Relaxed structures: Ta2PdS6

In Ta2PdS6, one S atom in 18 (site 2 of 3) was replaced by Cl, Se or Br. All runs used one cell of 27 atoms, in which the atoms and the lattice relaxed.

Ta2PdS6 (C2/m), relaxed in r2SCAN+D3(BJ)-ATM:
{"group": "C2/m", "cell": {"a": 11.962, "b": 3.279, "c": 10.021, "beta": 115.99}, "sites": [["Pd", "2a", 0, 0, 0], ["S", "4i", 0.0135, 0, 0.2405], ["S", "4i", 0.1608, 0.5, 0.5404], ["S", "4i", 0.2165, 0, 0.1283], ["Ta", "4i", 0.1849, 0.5, 0.2943]]}

Cl substituting for S (site 2 of 3) in Ta2PdS6 (C2/m), 1 in 18, relaxed in r2SCAN+D3(BJ):
27
Lattice="5.9537 -4.9145 -0.0109 5.9537 4.9145 -0.0109 -4.3822 0 8.9925" pbc="T T T"
Pd 5.948 -1.663 -0.001
Pd 5.948 1.663 -0.001
Cl 2.125 0 1.115
S 7.975 -1.643 1.159
S 7.975 1.643 1.159
S -0.876 0 2.143
S 5.028 -1.639 2.158
S 5.028 1.639 2.158
Ta 6.84 0 2.632
Ta 0.877 -1.677 2.65
Ta 0.877 1.677 2.65
S 2.015 -3.279 4.13
S 2.02 0 4.094
S 2.015 3.279 4.13
S 5.488 -3.267 4.842
S 5.488 3.267 4.842
S 5.481 0 4.866
Ta 6.623 -1.646 6.337
Ta 0.674 0 6.333
Ta 6.623 1.646 6.337
S 2.479 -1.635 6.829
S 8.426 0 6.788
S 2.479 1.635 6.829
S -0.452 -1.633 7.817
S 5.536 0 7.849
S -0.452 1.633 7.817
Pd -4.364 0 8.958

Cl substituting for S (site 2 of 3) in Ta2PdS6 (C2/m), 1 in 18, relaxed in rVV10:
27
Lattice="5.9892 -4.9757 -0.0182 5.9892 4.9757 -0.0182 -4.4191 0 9.1375" pbc="T T T"
Pd 5.984 -1.686 -0.007
Pd 5.984 1.686 -0.007
Cl 2.166 0 1.136
S 8.047 -1.665 1.177
S 8.047 1.665 1.177
S 5.048 -1.659 2.19
S -0.889 0 2.178
S 5.048 1.659 2.19
Ta 0.886 -1.7 2.69
Ta 6.886 0 2.665
Ta 0.886 1.7 2.69
S 2.038 -3.321 4.196
S 2.042 0 4.156
S 2.038 3.321 4.196
S 5.5 -3.308 4.907
S 5.491 0 4.932
S 5.5 3.308 4.907
Ta 6.647 -1.666 6.428
Ta 0.664 0 6.431
Ta 6.647 1.666 6.428
S 2.493 -1.656 6.93
S 8.474 0 6.88
S 2.493 1.656 6.93
S -0.488 -1.653 7.931
S -0.488 1.653 7.931
S 5.531 0 7.954
Pd 7.573 0 9.063

Cl substituting for S (site 2 of 3) in Ta2PdS6 (C2/m), 1 in 18, relaxed in r2SCAN+D3(BJ)-ATM:
27
Lattice="6.0151 -4.9211 -0.0258 6.0151 4.9211 -0.0258 -4.4498 0 9.017" pbc="T T T"
Pd 6.009 -1.665 -0.016
Pd 6.009 1.665 -0.016
S 8.037 -1.646 1.147
Cl 2.129 0 1.117
S 8.037 1.646 1.147
S 5.088 -1.642 2.144
S -0.875 0 2.143
S 5.088 1.642 2.144
Ta 6.899 0 2.621
Ta 0.876 -1.68 2.653
Ta 0.876 1.68 2.653
S 2.012 -3.284 4.135
S 2.017 0 4.098
S 2.012 3.284 4.135
S 5.547 -3.271 4.832
S 5.547 3.271 4.832
S 5.539 0 4.856
Ta 6.679 -1.648 6.329
Ta 0.669 0 6.339
Ta 6.679 1.648 6.329
S 2.473 -1.638 6.838
S 8.483 0 6.781
S 2.473 1.638 6.838
S -0.46 -1.635 7.824
S 5.592 0 7.842
S -0.46 1.635 7.824
Pd -4.431 0 8.982

Cl substituting for S (site 2 of 3) in Ta2PdS6 (C2/m), 1 in 18, relaxed in HSE06+D3(BJ):
27
Lattice="5.7179 -4.8697 0.0324 5.7179 4.8697 0.0324 -4.1435 0 8.8324" pbc="T T T"
Pd 5.715 -1.642 0.041
Pd 5.715 1.642 0.041
Cl 2.094 0 1.1
S 7.729 -1.628 1.176
S 7.729 1.628 1.176
S -0.884 0 2.127
S 4.796 -1.624 2.181
S 4.796 1.624 2.181
Ta 0.87 -1.659 2.61
Ta 6.601 0 2.636
Ta 0.87 1.659 2.61
S 2.012 0 4.047
S 2.01 -3.247 4.076
S 2.01 3.247 4.076
S 5.262 -3.237 4.82
S 5.258 0 4.839
S 5.262 3.237 4.82
Ta 6.398 -1.63 6.301
Ta 0.683 0 6.255
Ta 6.398 1.63 6.301
S 2.482 -1.62 6.731
S 8.192 0 6.736
S 2.482 1.62 6.731
S -0.436 -1.62 7.725
S -0.436 1.62 7.725
S 5.316 0 7.8
Pd -4.124 0 8.804

Se substituting for S (site 2 of 3) in Ta2PdS6 (C2/m), 1 in 18, relaxed in r2SCAN+D3(BJ):
27
Lattice="5.9525 -4.9248 -0.0137 5.9525 4.9248 -0.0137 -4.3856 0 9.0304" pbc="T T T"
Pd 5.951 -1.642 -0.007
Pd 5.951 1.642 -0.007
Se 2.153 0 1.098
S 7.973 -1.628 1.157
S 7.973 1.628 1.157
S -0.875 0 2.15
S 5.051 -1.641 2.158
S 5.051 1.641 2.158
Ta 6.86 0 2.648
Ta 0.911 -1.659 2.669
Ta 0.911 1.659 2.669
S 2.024 -3.287 4.157
S 2.012 0 4.154
S 2.024 3.287 4.157
S 5.481 -3.283 4.863
S 5.481 0 4.854
S 5.481 3.283 4.863
Ta 6.597 -1.638 6.348
Ta 6.597 1.638 6.348
Ta 0.649 0 6.367
S 8.41 0 6.818
S 2.458 -1.643 6.855
S 2.458 1.643 6.855
S 5.474 0 7.83
S -0.454 -1.647 7.86
S -0.454 1.647 7.86
Pd 7.511 0 8.974

Se substituting for S (site 2 of 3) in Ta2PdS6 (C2/m), 1 in 18, relaxed in rVV10:
27
Lattice="6.0008 -4.9798 -0.0244 6.0008 4.9798 -0.0244 -4.4371 0 9.1753" pbc="T T T"
Pd 6 -1.661 -0.018
Pd 6 1.661 -0.018
Se 2.198 0 1.118
S 8.058 -1.646 1.171
S 8.058 1.646 1.171
S 5.08 -1.659 2.182
S -0.894 0 2.184
S 5.08 1.659 2.182
Ta 0.916 -1.678 2.706
Ta 6.916 0 2.673
Ta 0.916 1.678 2.706
S 2.045 -3.324 4.221
S 2.032 0 4.217
S 2.045 3.324 4.221
S 5.503 -3.319 4.924
S 5.503 0 4.913
S 5.503 3.319 4.924
Ta 6.634 -1.655 6.435
Ta 6.634 1.655 6.435
Ta 0.639 0 6.466
S 8.473 0 6.906
S 2.474 -1.662 6.954
S 2.474 1.662 6.954
S 5.48 0 7.928
S -0.492 -1.665 7.97
S -0.492 1.665 7.97
Pd 7.555 0 9.098

Se substituting for S (site 2 of 3) in Ta2PdS6 (C2/m), 1 in 18, relaxed in r2SCAN+D3(BJ)-ATM:
27
Lattice="6.0156 -4.9304 -0.0296 6.0156 4.9304 -0.0296 -4.4562 0 9.0557" pbc="T T T"
Pd 6.013 -1.643 -0.023
Pd 6.013 1.643 -0.023
S 8.036 -1.629 1.144
Se 2.158 0 1.101
S 8.036 1.629 1.144
S 5.112 -1.643 2.143
S -0.875 0 2.149
S 5.112 1.643 2.143
Ta 6.92 0 2.635
Ta 0.909 -1.661 2.671
Ta 0.909 1.661 2.671
S 2.02 -3.291 4.162
S 2.008 0 4.159
S 2.02 3.291 4.162
S 5.539 0 4.844
S 5.541 -3.286 4.851
S 5.541 3.286 4.851
Ta 6.654 -1.64 6.339
Ta 6.654 1.64 6.339
Ta 0.643 0 6.374
S 8.467 0 6.81
S 2.452 -1.645 6.864
S 2.452 1.645 6.864
S 5.53 0 7.822
S -0.463 -1.648 7.866
S -0.463 1.648 7.866
Pd 7.569 0 8.968

Se substituting for S (site 2 of 3) in Ta2PdS6 (C2/m), 1 in 18, relaxed in HSE06+D3(BJ):
27
Lattice="5.6996 -4.8811 0.0327 5.6996 4.8811 0.0327 -4.1293 0 8.8802" pbc="T T T"
Pd 5.7 -1.629 0.039
Pd 5.7 1.629 0.039
Se 2.13 0 1.076
S 7.712 -1.617 1.178
S 7.712 1.617 1.178
S -0.872 0 2.138
S 4.808 -1.625 2.19
S 4.808 1.625 2.19
Ta 0.911 -1.644 2.64
Ta 0.911 1.644 2.64
Ta 6.613 0 2.663
S 2.021 -3.258 4.115
S 2.008 0 4.112
S 2.021 3.258 4.115
S 5.237 -3.254 4.847
S 5.239 0 4.835
S 5.237 3.254 4.847
Ta 6.346 -1.622 6.319
Ta 0.651 0 6.294
Ta 6.346 1.622 6.319
S 2.453 -1.629 6.766
S 8.153 0 6.78
S 2.453 1.629 6.766
S -0.438 -1.634 7.779
S 5.23 0 7.794
S -0.438 1.634 7.779
Pd 7.254 0 8.919

Br substituting for S (site 2 of 3) in Ta2PdS6 (C2/m), 1 in 18, relaxed in r2SCAN+D3(BJ):
27
Lattice="6.0052 -4.9263 -0.0462 6.0052 4.9263 -0.0462 -4.4747 0 9.0459" pbc="T T T"
Pd 5.995 -1.664 -0.032
Pd 5.995 1.664 -0.032
S 8.017 -1.63 1.141
Br 2.25 0 1.065
S 8.017 1.63 1.141
S 5.069 -1.646 2.126
S -0.87 0 2.132
S 5.069 1.646 2.126
Ta 6.875 0 2.612
Ta 0.865 -1.691 2.667
Ta 0.865 1.691 2.667
S 1.988 0 4.12
S 1.995 -3.29 4.15
S 1.995 3.29 4.15
S 5.51 -3.274 4.817
S 5.501 0 4.835
S 5.51 3.274 4.817
Ta 6.636 -1.646 6.312
Ta 0.638 0 6.349
Ta 6.636 1.646 6.312
S 8.438 0 6.758
S 2.439 -1.64 6.852
S 2.439 1.64 6.852
S -0.491 -1.643 7.825
S 5.533 0 7.816
S -0.491 1.643 7.825
Pd 7.55 0 8.903

Br substituting for S (site 2 of 3) in Ta2PdS6 (C2/m), 1 in 18, relaxed in rVV10:
27
Lattice="6.0383 -4.9879 -0.0571 6.0383 4.9879 -0.0571 -4.5147 0 9.1948" pbc="T T T"
Pd 6.03 -1.687 -0.042
Pd 6.03 1.687 -0.042
Br 2.291 0 1.082
S 8.087 -1.651 1.157
S 8.087 1.651 1.157
S 5.087 -1.665 2.154
S -0.885 0 2.168
S 5.087 1.665 2.154
Ta 6.918 0 2.641
Ta 0.872 -1.715 2.707
Ta 0.872 1.715 2.707
S 2.015 -3.331 4.218
S 2.007 0 4.183
S 2.015 3.331 4.218
S 5.516 -3.315 4.878
S 5.506 0 4.896
S 5.516 3.315 4.878
Ta 6.653 -1.667 6.399
Ta 0.625 0 6.448
Ta 6.653 1.667 6.399
S 8.478 0 6.847
S 2.449 -1.661 6.954
S 2.449 1.661 6.954
S -0.531 -1.663 7.938
S 5.518 0 7.915
S -0.531 1.663 7.938
Pd 7.57 0 9.027

Br substituting for S (site 2 of 3) in Ta2PdS6 (C2/m), 1 in 18, relaxed in r2SCAN+D3(BJ)-ATM:
27
Lattice="6.07 -4.9329 -0.0632 6.07 4.9329 -0.0632 -4.5484 0 9.0724" pbc="T T T"
Pd 6.059 -1.665 -0.049
Pd 6.059 1.665 -0.049
S 8.08 -1.632 1.127
Br 2.259 0 1.066
S 8.08 1.632 1.127
S 5.131 -1.648 2.109
S -0.868 0 2.131
S 5.131 1.648 2.109
Ta 6.935 0 2.598
Ta 0.864 -1.694 2.669
Ta 0.864 1.694 2.669
S 1.984 0 4.125
S 1.989 -3.295 4.156
S 1.989 3.295 4.156
S 5.571 -3.278 4.803
S 5.561 0 4.824
S 5.571 3.278 4.803
Ta 6.694 -1.649 6.302
Ta 6.694 1.649 6.302
Ta 0.63 0 6.356
S 8.496 0 6.748
S 2.431 -1.642 6.862
S 2.431 1.642 6.862
S -0.502 -1.644 7.832
S 5.592 0 7.807
S -0.502 1.644 7.832
Pd 7.611 0 8.895

Br substituting for S (site 2 of 3) in Ta2PdS6 (C2/m), 1 in 18, relaxed in HSE06+D3(BJ):
27
Lattice="5.7598 -4.8806 0.006 5.7598 4.8806 0.006 -4.2145 0 8.8749" pbc="T T T"
Pd 5.754 -1.645 0.018
Pd 5.754 1.645 0.018
Br 2.205 0 1.05
S 7.765 -1.619 1.163
S 7.765 1.619 1.163
S -0.881 0 2.119
S 4.831 -1.628 2.159
S 4.831 1.628 2.159
Ta 0.86 -1.672 2.627
Ta 6.634 0 2.622
Ta 0.86 1.672 2.627
S 1.997 -3.258 4.093
S 1.986 0 4.069
S 1.997 3.258 4.093
S 5.28 -3.244 4.805
S 5.277 0 4.816
S 5.28 3.244 4.805
Ta 6.412 -1.63 6.283
Ta 0.657 0 6.272
Ta 6.412 1.63 6.283
S 8.205 0 6.716
S 2.453 -1.626 6.751
S 2.453 1.626 6.751
S -0.462 -1.632 7.733
S -0.462 1.632 7.733
S 5.309 0 7.771
Pd 7.312 0 8.843
